Crystal record: CuPtI6 (C2/m)

This crystal was built from CuIrCl6 (C2/m) by replacing Cl by I, then replacing Ir by Pt.

The geometry is from r2SCAN+D3(BJ) (VASP, 500 eV cutoff) under symmetry constraints. Values from rev-vdW-DF2 (VASP) follow a separate relaxation.

Computing times, on virtual CPUs of a shared AMD EPYC server
Method | k-points | One run
r2SCAN+D3(BJ) (VASP) | 7×7×6 | not given
rev-vdW-DF2 (VASP) | 7×7×6 | not given
PBEsol+DMFT (w2dynamics) | 6×6×6 | 16 min on 8 CPUs
One run is the wall time to compute the 8-atom cell from scratch, at fixed geometry with those k-points, plus any analysis of its bands, orbitals and charges, which differs between methods. DMFT's k-points and times are for primitive cells, which can have fewer atoms, and one run covers its bands and all the iterations of its loop.

The formation energy's elemental references include the I2 molecule. The density of states is a broadened average over interpolated bands, and can be 20% or more from the value at the Fermi level itself. A review of the runs doubts the density of states from r2SCAN+D3(BJ) (VASP), as the average over energy may be far from the value at the Fermi level itself, and can even change the other way.

{"space_group": "C2/m (No. 12)", "abc_angstrom": [7.086, 11.441, 7.081], "angles": [90, 113.69, 90], "sites": [["I", "4i", 0.7273, 0, 0.2715], ["I", "8j", 0.2466, 0.1591, 0.2478], ["Cu", "2a", 0, 0, 0], ["Pt", "2d", 0, 0.5, 0.5]]}

Property | r2SCAN+D3(BJ) | rev-vdW-DF2
Formation energy (eV/atom) | −0.391 | −0.426
Volume per atom (Å³) | 32.86 | 32.04
Density of states at E_F (states/eV per atom) | 0.66 | 0.63

It has no band gap in r2SCAN+D3(BJ), and the states at the Fermi level are mainly I p. The hybrid HSE06+D3(BJ) in the program VASP has no result, as it failed a test of convergence. Dynamical mean-field theory (PBEsol+DMFT in w2dynamics; U = 9.4 eV and J = 0.98 eV on Cu d; a static U of 3 eV on I p) describes the paramagnet at 600 K. Such results depend on U and J, and some true Mott insulators stay metals. The paramagnet is a Fermi liquid. It has a mass enhancement of 1.0 and no large unscreened d moment.